Relaxed structures: BN

A uniaxial stress strained BN along [1-100]. Positive strain is tensile. The atoms and the rest of the lattice relaxed, so that the only stress is the imposed one.

BN (P63/mmc), +1% uniaxial strain along [1-100], relaxed in rev-vdW-DF2 (VASP):
{"group": "Cmcm", "cell": {"a": 2.504, "b": 4.391, "c": 6.551}, "sites": [["B", "4c", 0, 0.0014, 0.75], ["N", "4c", 0, 0.3339, 0.75]]}

BN (P63/mmc), +2% uniaxial strain along [1-100], relaxed in rev-vdW-DF2 (VASP):
{"group": "Cmcm", "cell": {"a": 2.499, "b": 4.434, "c": 6.554}, "sites": [["B", "4c", 0, 0.0025, 0.75], ["N", "4c", 0, 0.3345, 0.75]]}

BN (P63/mmc), +2% uniaxial strain along [1-100], other dimensions held, relaxed in rev-vdW-DF2 (VASP):
{"group": "Cmcm", "cell": {"a": 2.51, "b": 4.434, "c": 6.548}, "sites": [["B", "4c", 0, 0.002, 0.75], ["N", "4c", 0, 0.3342, 0.75]]}
